Crystal record: K2Fe2O3F2 (C2/m)

The starting structure is that of K2Al2O3F2 (C2/m), with Al replaced by Fe.

Method
VASP relaxed the atoms and the lattice in PBE+U, with PBE PAW potentials (O, F, K_sv, Fe_pv), a 520 eV cutoff, Gaussian smearing of 0.05 eV, U = 5.3 eV on Fe d and 3×3×4 k-points along the computed cell's own vectors. r2SCAN was run once at that geometry, with no U, from the same starting spins. The spins are collinear and spin–orbit coupling is left out, so no moment has an orbital part. An atom's moment is the part within a sphere round it, so the atoms' moments needn't add up to the cell's. In a test, such moments on V to Ni lay typically 0.2 to 0.4 μB from measured ordered moments. In a test, a search of spin orders like the one below ended with antiparallel spins for three in four known antiferromagnets, and with parallel ones for seven in eight ferromagnets.

Computing times, on virtual CPUs of a shared Intel Xeon server
Method | k-points | Work | Runs | Total CPU time
PBE+U (VASP) | 3×3×4 | 1 cell of 18 atoms, relaxed | 7 | 3 h
r2SCAN (VASP) | 3×3×4 | 1 cell of 18 atoms, fixed geometry | 1 | 77 min
A total includes any relaxation, mostly from another method's geometry, and further runs for band edges, spin states, other properties or references, whose cells and meshes can differ.

A machine-learned potential finds that the relaxed structure, once disturbed, distorts and gains about 9 meV per atom or more. The PBE+U formation energy is against the pure elements, each relaxed by the same method but with no U on Fe. It includes the fitted corrections of Wang et al. (2021) that the Materials Project uses: −0.687 eV for each O, −0.462 eV for each F and −2.256 eV for each Fe. In a test on known compounds, such values lay typically 0.05 eV per atom from measured enthalpies, and over 0.18 in one case of ten. It doesn't show whether the crystal is stable against other compounds.

Structure
The crystal is monoclinic (C2/m). Its 18-atom cell in fractional coordinates:
a, b, c = 7.372, 7.372, 6.349 Å; α, β, γ = 91.54°, 91.54°, 71.16°
O 0.5 0 0
O 0.8828 0.8828 0.7639
O 0.283 0.717 0
O 0 0.5 0
O 0.717 0.283 0
O 0.1172 0.1172 0.2361
F 0.4578 0.8157 0.4115
F 0.1843 0.5422 0.5885
F 0.8157 0.4578 0.4115
F 0.5422 0.1843 0.5885
K 0.8255 0.8255 0.3447
K 0.5971 0.5971 0.7448
K 0.4029 0.4029 0.2552
K 0.1745 0.1745 0.6553
Fe 0.3303 0.9189 0.1516
Fe 0.0811 0.6697 0.8484
Fe 0.9189 0.3303 0.1516
Fe 0.6697 0.0811 0.8484

Spin moments in μB, in the same order of atoms:
PBE+U: 0.00 0.00 0.27 0.00 −0.27 0.00 0.08 0.08 −0.08 −0.08 0.00 0.00 0.00 0.00 4.18 4.18 −4.18 −4.18
r2SCAN: 0.00 0.00 0.35 0.00 −0.35 0.00 0.11 0.11 −0.11 −0.11 0.00 0.00 0.00 0.00 3.94 3.94 −3.94 −3.94

Results
Property | Method and value
Net spin moment of the 18-atom cell | PBE+U gives 0.00 μB, r2SCAN gives 0.00 μB
Formation energy | PBE+U gives −2.179 eV/atom
Volume | PBE+U gives 18.13 Å³ per atom

In PBE+U the state given has antiparallel spins that cancel, and a gap at the computed k-points. Its spins started with sizes of 5 μB on Fe. The crystal was first relaxed from a start with parallel spins, and two other patterns of signs were then tried at that geometry. The lower lay 172 meV per atom of Fe below the first state, so it was relaxed in its turn and is the one given. The first had parallel spins, with a net moment of 20.00 μB for this cell. An order that wasn't tried may lie lower. The relaxation kept the symmetry of the atoms and their starting spins. Any distortions of under 0.02 Å were then averaged out.